NiAs2Se6 (P-31m)

NiAs2Se6 was built from NiAs2O6 (P-31m) by replacing O by Se.

We optimised the atoms and lattice with plane-wave PBE in VASP, keeping the symmetry.

Computing times, on virtual CPUs of a shared server
Method | k-points | One run
PBE (VASP) | 7×7×6 | 3.2 min on 2 CPUs
One run is the wall time to compute the 9-atom cell from scratch, at fixed geometry with those k-points, plus any analysis of its bands, orbitals and charges, which differs between methods.

The cell's proportions changed by 23% as it relaxed. A machine-learned potential finds that this structure, once disturbed, distorts and gains at least 124 meV per atom. The density of states is a broadened average over interpolated bands, and can be 20% or more from the value at the Fermi level itself. The properties listed below are for a state with no moment on Ni.

The crystal is trigonal (P-31m). Its primitive cell in JSON:
{"lattice_angstrom": [[-3.3684, -5.8343, 0.0], [6.7368, 0.0, 0.0], [0.0, 0.0, 5.0414]], "species": ["Se", "Se", "Se", "Se", "Se", "Se", "Ni", "As", "As"], "fractional": [[0.3313, 0.3313, 0.7964], [0.6687, 0.0, 0.7964], [0.0, 0.6687, 0.7964], [0.3313, 0.0, 0.2036], [0.0, 0.3313, 0.2036], [0.6687, 0.6687, 0.2036], [0.0, 0.0, 0.0], [0.3333, 0.6667, 0.5], [0.6667, 0.3333, 0.5]]}

In PBE it is unstable against its elements.

Formation energy (eV/atom): PBE gives 0.102
Volume per atom (Å³): PBE gives 22.02
Density of states at E_F (states/eV per atom): PBE gives 0.80

It has no band gap in PBE, and the states at the Fermi level are mainly Se p.